Relaxed structures: Ag2SiS3

In Ag2SiS3, one S atom in 12 (site 3 of 3) was replaced by Se or Sb. All runs used one cell of 24 atoms, in which the atoms and the lattice relaxed.

Ag2SiS3 (P21/c), relaxed in HSE06:
{"group": "P2_1/c", "cell": {"a": 6.725, "b": 6.702, "c": 13.43, "beta": 118.64}, "sites": [["Ag", "4e", 0.0068, 0.6061, 0.8878], ["Ag", "4e", 0.2671, 0.0139, 0.2493], ["S", "4e", 0.0681, 0.2472, 0.3448], ["S", "4e", 0.3452, 0.6693, 0.5139], ["S", "4e", 0.3789, 0.2112, 0.6449], ["Si", "4e", 0.3428, 0.1531, 0.9966]]}

Se substituting for S (site 3 of 3) in Ag2SiS3 (P21/c), 1 in 12, relaxed in HSE06:
24
Lattice="6.7598 -0.0074 -0.0201 -0.0074 6.7091 -0.0184 0.2734 -0.0336 11.869" pbc="T T T"
Si 4.412 5.681 0.026
S 2.245 5.569 0.146
Ag 5.98 2.62 1.36
S 1.619 1.926 1.721
S 5.281 5.003 1.815
Ag 0.203 0.052 2.915
Ag 3.307 3.461 2.957
S 4.991 1.667 4.014
S 1.917 5.314 4.199
Ag 4.301 6.021 4.572
S 1.281 2.225 5.686
Si 5.876 2.337 5.794
Si 1.189 4.383 5.932
S 5.784 4.493 6.017
Ag 2.67 0.693 7.182
Se 5.142 1.357 7.672
S 2.044 5.022 7.737
Ag 3.641 3.262 8.879
Ag 6.924 6.49 8.934
S 1.738 1.659 10.055
S 5.396 4.728 10.15
Ag 0.974 3.97 10.647
S 4.78 1.098 11.716
Si 2.613 0.988 11.839

Se substituting for S (site 3 of 3) in Ag2SiS3 (P21/c), 1 in 12, relaxed in PBEsol:
24
Lattice="6.5157 -0.0186 0.0352 -0.0186 6.5546 -0.0191 0.3592 -0.0349 11.6789" pbc="T T T"
Si 2.234 1.01 0.034
Si 4.263 5.517 0.012
S 2.101 5.398 0.281
Ag 5.767 2.506 1.309
S 1.615 1.959 1.805
S 5.238 4.892 1.778
Ag 3.328 3.502 2.868
Ag 0.103 0.2 2.957
S 4.71 1.631 4.035
S 1.828 5.259 4.026
Ag 4.187 5.814 4.575
S 1.33 2.14 5.499
Si 5.683 2.249 5.802
Si 1.207 4.303 5.792
S 5.561 4.414 6.079
Ag 2.623 0.744 7.054
S 2.179 4.9 7.566
Se 5.067 1.258 7.718
Ag 3.423 3.058 8.832
Ag 0.328 6.193 8.756
S 1.608 1.585 9.949
S 5.228 4.518 9.924
Ag 1.034 3.924 10.528
S 4.755 1.092 11.448

Se substituting for S (site 3 of 3) in Ag2SiS3 (P21/c), 1 in 12, relaxed in r2SCAN:
24
Lattice="6.6626 -0.0132 0.0168 -0.0133 6.6696 -0.0201 0.3338 -0.037 11.7546" pbc="T T T"
Si 2.3 1.019 0.015
Si 4.349 5.628 0.014
S 2.184 5.523 0.231
Ag 5.915 2.581 1.308
S 1.651 1.967 1.766
S 5.299 4.988 1.778
Ag 0.126 0.172 2.947
Ag 3.364 3.542 2.903
S 4.857 1.67 4.046
S 1.86 5.331 4.102
Ag 4.252 5.95 4.597
S 1.315 2.206 5.569
Si 5.813 2.305 5.806
Si 1.207 4.367 5.843
S 5.705 4.466 6.063
Ag 2.677 0.728 7.095
S 2.152 4.975 7.618
Se 5.158 1.297 7.694
Ag 0.283 6.338 8.838
Ag 3.526 3.131 8.853
S 1.675 1.612 10.008
S 5.321 4.63 10.021
Ag 1.017 3.972 10.579
S 4.799 1.085 11.553

Sb substituting for S (site 3 of 3) in Ag2SiS3 (P21/c), 1 in 12, spin-polarized, relaxed in HSE06:
24
Lattice="6.9639 0.0304 -0.1536 0.0303 6.7122 -0.0975 0.0457 -0.1713 11.828" pbc="T T T"
Si 2.396 0.89 -0.062
Si 4.595 5.598 -0.143
S 2.427 5.433 -0.016
Ag 6.24 2.551 1.166
S 5.455 4.919 1.64
S 1.677 1.777 1.699
Ag 0.264 6.558 2.699
Ag 3.479 3.384 2.836
S 5.194 1.562 3.76
S 2.114 5.243 4.061
Ag 3.79 0.013 5.191
Si 6.076 2.434 5.463
S 6.015 4.585 5.48
S 1.279 2.222 5.606
Si 1.197 4.382 5.746
Sb 5.121 1.245 7.474
S 1.921 5.074 7.607
Ag 2.397 0.949 7.686
Ag 3.744 3.478 8.288
Ag 6.805 6.253 8.708
S 5.418 4.473 9.973
S 1.387 1.375 10.072
Ag 0.835 3.752 10.593
S 4.605 0.877 11.567

Sb substituting for S (site 3 of 3) in Ag2SiS3 (P21/c), 1 in 12, spin-polarized, relaxed in PBEsol:
24
Lattice="6.7282 0.0095 -0.0906 0.0104 6.5722 -0.0292 0.1449 -0.0519 11.5784" pbc="T T T"
Si 2.311 0.942 -0.036
Si 4.452 5.495 -0.03
S 2.281 5.342 0.182
Ag 5.96 2.486 1.21
S 1.647 1.91 1.715
S 5.377 4.867 1.751
Ag 0.242 0.04 2.786
Ag 3.465 3.382 2.78
S 4.943 1.475 3.725
S 2.113 5.241 3.929
Ag 3.769 6.456 5.312
S 1.31 2.169 5.411
Si 5.855 2.362 5.422
S 5.775 4.531 5.401
Si 1.192 4.33 5.591
Ag 2.266 1.01 7.494
Sb 4.994 1.199 7.482
S 1.965 4.997 7.47
Ag 3.609 3.365 8.312
Ag 6.719 6.065 8.61
S 1.332 1.48 9.858
S 5.294 4.386 9.855
Ag 0.964 3.842 10.426
S 4.624 1.035 11.271

Sb substituting for S (site 3 of 3) in Ag2SiS3 (P21/c), 1 in 12, spin-polarized, relaxed in r2SCAN:
24
Lattice="6.8804 0.0137 -0.1121 0.0146 6.6658 -0.0465 0.113 -0.0824 11.7073" pbc="T T T"
Si 4.527 5.565 -0.067
Si 2.373 0.929 -0.037
S 2.355 5.422 0.116
Ag 6.155 2.534 1.173
S 1.702 1.874 1.712
S 5.448 4.923 1.701
Ag 0.226 -0.011 2.799
Ag 3.513 3.425 2.813
S 5.097 1.526 3.759
S 2.114 5.281 4.009
Ag 3.823 6.599 5.278
Si 6.009 2.404 5.447
S 1.304 2.219 5.495
S 5.93 4.564 5.459
Si 1.198 4.379 5.669
Sb 5.111 1.231 7.494
S 1.943 5.042 7.546
Ag 2.368 0.982 7.602
Ag 3.69 3.41 8.305
Ag 6.82 6.188 8.696
S 5.354 4.46 9.942
S 1.39 1.468 9.989
Ag 0.881 3.854 10.553
S 4.652 0.98 11.422
